Relaxed structures: AuSe

In AuSe, one Au atom in 16 (4-fold site) was replaced by Zn or Hg. All runs used one cell of 32 atoms, in which the atoms and the lattice relaxed.

AuSe (C2/m), relaxed in PBE+D3(BJ):
{"group": "C2/m", "cell": {"a": 7.779, "b": 3.745, "c": 6.488, "beta": 109.01}, "sites": [["Au", "2a", 0, 0, 0], ["Au", "2d", 0, 0.5, 0.5], ["Se", "4i", 0.1714, 0, 0.7413]]}

AuSe (C2/m), relaxed in r2SCAN+D3(BJ)-ATM (doubtful: it relaxed to a cell whose proportions differ from the given one's by over 8%):
{"group": "C2/m", "cell": {"a": 8.441, "b": 3.69, "c": 6.365, "beta": 105.55}, "sites": [["Au", "2a", 0, 0, 0], ["Au", "2d", 0, 0.5, 0.5], ["Se", "4i", 0.1557, 0, 0.7301]]}

Zn substituting for Au (4-fold site) in AuSe (C2/m), 1 in 16, relaxed in PBE+D3(BJ):
{"group": "C2/m", "cell": {"a": 13.013, "b": 14.978, "c": 8.245, "beta": 118.91}, "sites": [["Au", "2a", 0, 0, 0], ["Au", "2b", 0, 0.5, 0], ["Au", "2d", 0, 0.5, 0.5], ["Au", "4g", 0, 0.2475, 0], ["Au", "4h", 0, 0.2485, 0.5], ["Au", "8j", 0.2495, 0.1251, 0], ["Au", "8j", 0.2499, 0.1238, 0.5011], ["Se", "4i", 0.2163, 0, 0.1753], ["Se", "4i", 0.2176, 0.5, 0.1757], ["Se", "8j", 0.0337, 0.1247, 0.3245], ["Se", "8j", 0.0338, 0.3742, 0.3256], ["Se", "8j", 0.2162, 0.2503, 0.1742], ["Zn", "2c", 0, 0, 0.5]]}

Zn substituting for Au (4-fold site) in AuSe (C2/m), 1 in 16, relaxed in r2SCAN+D3(BJ)-ATM (doubtful: it relaxed to a cell whose proportions differ from the given one's by over 8%):
{"group": "C2/m", "cell": {"a": 12.77, "b": 14.777, "c": 8.978, "beta": 117.31}, "sites": [["Au", "2a", 0, 0, 0], ["Au", "2b", 0, 0.5, 0], ["Au", "2d", 0, 0.5, 0.5], ["Au", "4g", 0, 0.2462, 0], ["Au", "4h", 0, 0.2493, 0.5], ["Au", "8j", 0.2493, 0.1236, 0.5007], ["Au", "8j", 0.2497, 0.3751, 0.0007], ["Se", "4i", 0.2136, 0, 0.1576], ["Se", "4i", 0.2142, 0.5, 0.1604], ["Se", "8j", 0.036, 0.1253, 0.3418], ["Se", "8j", 0.0372, 0.3748, 0.3426], ["Se", "8j", 0.2135, 0.2493, 0.1576], ["Zn", "2c", 0, 0, 0.5]]}

Hg substituting for Au (4-fold site) in AuSe (C2/m), 1 in 16, relaxed in PBE+D3(BJ):
{"group": "C2/m", "cell": {"a": 13.116, "b": 15.122, "c": 8.228, "beta": 119.2}, "sites": [["Au", "2a", 0, 0, 0], ["Au", "2b", 0, 0.5, 0], ["Au", "2d", 0, 0.5, 0.5], ["Au", "4g", 0, 0.2483, 0], ["Au", "4h", 0, 0.2533, 0.5], ["Au", "8j", 0.2498, 0.1246, 0.0032], ["Au", "8j", 0.2498, 0.1278, 0.4987], ["Hg", "2c", 0, 0, 0.5], ["Se", "4i", 0.2148, 0, 0.177], ["Se", "4i", 0.216, 0.5, 0.17], ["Se", "8j", 0.0351, 0.3764, 0.3252], ["Se", "8j", 0.0352, 0.1352, 0.317], ["Se", "8j", 0.216, 0.2517, 0.1711]]}

Hg substituting for Au (4-fold site) in AuSe (C2/m), 1 in 16, relaxed in r2SCAN+D3(BJ)-ATM (doubtful: it relaxed to a cell whose proportions differ from the given one's by over 8%):
{"group": "C2/m", "cell": {"a": 12.831, "b": 14.885, "c": 9.001, "beta": 117.49}, "sites": [["Au", "2a", 0, 0, 0], ["Au", "2b", 0, 0.5, 0], ["Au", "2d", 0, 0.5, 0.5], ["Au", "4g", 0, 0.2456, 0], ["Au", "4h", 0, 0.2535, 0.5], ["Au", "8j", 0.249, 0.1294, 0.4959], ["Au", "8j", 0.2492, 0.3754, 0.9986], ["Hg", "2c", 0, 0, 0.5], ["Se", "4i", 0.2129, 0, 0.1581], ["Se", "4i", 0.2134, 0.5, 0.1565], ["Se", "8j", 0.0368, 0.135, 0.3342], ["Se", "8j", 0.0384, 0.3766, 0.343], ["Se", "8j", 0.2133, 0.2501, 0.155]]}
